Relaxed structures: FePt3Cu2

Films of FePt3Cu2 with (010) faces were cut to different thicknesses. Each has the bulk's composition, and bare surfaces. Indices refer to the conventional cell of the ordered crystal (Cmmm). On the tetragonal axes of the simpler crystal in which Fe and Cu aren't told apart, (010) is of the type {110}. The in-plane lattice was held at the bulk's, and all atoms relaxed.

FePt3Cu2 (Cmmm), spin-polarized, relaxed in r2SCAN:
{"group": "Cmmm", "cell": {"a": 3.947, "b": 11.866, "c": 6.994}, "sites": [["Cu", "2b", 0, 0.5, 0], ["Cu", "2c", 0, 0.5, 0.5], ["Cu", "4j", 0, 0.1699, 0.5], ["Fe", "4i", 0, 0.1599, 0], ["Pt", "4k", 0, 0, 0.2544], ["Pt", "8n", 0, 0.333, 0.2439]]}

The (010) surface of FePt3Cu2 (Cmmm), 5.8 Å film, spin-polarized, relaxed in PBEsol:
12
Lattice="7.0896 0 0 0 3.8764 0 0 0 16.9463" pbc="T T F"
Cu 3.545 1.938 6.519
Pt 1.731 0 6.569
Pt 5.359 0 6.569
Fe 0 1.938 6.597
Cu 0 0 8.473
Cu 3.545 0 8.473
Pt 1.782 1.938 8.473
Pt 5.307 1.938 8.473
Fe 0 1.938 10.349
Pt 1.731 0 10.378
Pt 5.359 0 10.378
Cu 3.545 1.938 10.428

The (010) surface of FePt3Cu2 (Cmmm), 5.8 Å film, spin-polarized, relaxed in r2SCAN:
12
Lattice="6.9958 0 0 0 3.9459 0 0 0 16.9463" pbc="T T F"
Pt 1.712 0 6.548
Pt 5.284 0 6.548
Cu 3.498 1.973 6.484
Fe 0 1.973 6.562
Cu 0 0 8.473
Cu 3.498 0 8.473
Pt 1.756 1.973 8.473
Pt 5.24 1.973 8.473
Pt 1.712 0 10.399
Pt 5.284 0 10.399
Fe 0 1.973 10.385
Cu 3.498 1.973 10.463

The (010) surface of FePt3Cu2 (Cmmm), 11.7 Å film, spin-polarized, relaxed in PBEsol:
24
Lattice="7.0896 0 0 0 3.8764 0 0 0 22.7773" pbc="T T F"
Pt 1.702 0 6.57
Pt 5.388 0 6.57
Fe 0 1.938 6.634
Cu 3.545 1.938 6.552
Cu 3.545 0 8.422
Cu 0 0 8.507
Pt 1.78 1.938 8.495
Pt 5.31 1.938 8.495
Pt 1.763 0 10.422
Pt 5.327 0 10.422
Fe 0 1.938 10.431
Cu 3.545 1.938 10.436
Fe 0 0 12.346
Cu 3.545 0 12.341
Pt 1.763 1.938 12.356
Pt 5.327 1.938 12.356
Pt 1.78 0 14.283
Pt 5.31 0 14.283
Cu 0 1.938 14.271
Cu 3.545 1.938 14.355
Fe 0 0 16.143
Cu 3.545 0 16.225
Pt 1.702 1.938 16.207
Pt 5.388 1.938 16.207

The (010) surface of FePt3Cu2 (Cmmm), 11.7 Å film, spin-polarized, relaxed in r2SCAN:
24
Lattice="6.9958 0 0 0 3.9459 0 0 0 22.7773" pbc="T T F"
Cu 3.498 1.973 6.45
Pt 1.699 0 6.493
Pt 5.297 0 6.493
Fe 0 1.973 6.528
Cu 0 0 8.427
Cu 3.498 0 8.398
Pt 1.771 1.973 8.435
Pt 5.225 1.973 8.435
Fe 0 1.973 10.326
Pt 1.708 0 10.407
Pt 5.288 0 10.407
Cu 3.498 1.973 10.436
Cu 3.498 0 12.342
Pt 1.708 1.973 12.371
Pt 5.288 1.973 12.371
Fe 0 0 12.451
Pt 1.771 0 14.342
Pt 5.225 0 14.342
Cu 0 1.973 14.351
Cu 3.498 1.973 14.379
Fe 0 0 16.249
Cu 3.498 0 16.327
Pt 1.699 1.973 16.284
Pt 5.297 1.973 16.284

The (010) surface of FePt3Cu2 (Cmmm), 17.5 Å film, spin-polarized, relaxed in PBEsol:
36
Lattice="7.0896 0 0 0 3.8764 0 0 0 28.6083" pbc="T T F"
Cu 3.545 1.938 6.546
Pt 1.71 0 6.571
Pt 5.379 0 6.571
Fe 0 1.938 6.633
Cu 3.545 0 8.434
Cu 0 0 8.5
Pt 1.785 1.938 8.492
Pt 5.305 1.938 8.492
Pt 1.753 0 10.423
Pt 5.337 0 10.423
Fe 0 1.938 10.408
Cu 3.545 1.938 10.453
Cu 3.545 0 12.348
Fe 0 0 12.384
Pt 1.745 1.938 12.359
Pt 5.344 1.938 12.359
Pt 1.78 0 14.304
Pt 5.31 0 14.304
Cu 0 1.938 14.304
Cu 3.545 1.938 14.304
Fe 0 0 16.224
Pt 1.745 1.938 16.249
Pt 5.344 1.938 16.249
Cu 3.545 0 16.26
Pt 1.753 0 18.186
Pt 5.337 0 18.186
Fe 0 1.938 18.2
Cu 3.545 1.938 18.156
Cu 0 0 20.109
Pt 1.785 1.938 20.116
Pt 5.305 1.938 20.116
Cu 3.545 0 20.174
Pt 1.71 0 22.038
Pt 5.379 0 22.038
Fe 0 1.938 21.976
Cu 3.545 1.938 22.063

The (010) surface of FePt3Cu2 (Cmmm), 17.5 Å film, spin-polarized, relaxed in r2SCAN:
36
Lattice="6.9958 0 0 0 3.9459 0 0 0 28.6083" pbc="T T F"
Pt 1.703 0 6.444
Pt 5.293 0 6.444
Cu 3.498 1.973 6.399
Fe 0 1.973 6.484
Cu 0 0 8.376
Cu 3.498 0 8.351
Pt 1.771 1.973 8.386
Pt 5.225 1.973 8.386
Fe 0 1.973 10.28
Pt 1.708 0 10.355
Pt 5.288 0 10.355
Cu 3.498 1.973 10.39
Cu 3.498 0 12.294
Pt 1.709 1.973 12.32
Pt 5.287 1.973 12.32
Fe 0 0 12.408
Pt 1.779 0 14.304
Pt 5.217 0 14.304
Cu 0 1.973 14.304
Cu 3.498 1.973 14.304
Fe 0 0 16.2
Cu 3.498 0 16.314
Pt 1.709 1.973 16.289
Pt 5.287 1.973 16.289
Cu 3.498 1.973 18.218
Pt 1.708 0 18.253
Pt 5.288 0 18.253
Fe 0 1.973 18.328
Cu 0 0 20.232
Pt 1.771 1.973 20.223
Pt 5.225 1.973 20.223
Cu 3.498 0 20.257
Fe 0 1.973 22.125
Pt 1.703 0 22.164
Pt 5.293 0 22.164
Cu 3.498 1.973 22.209
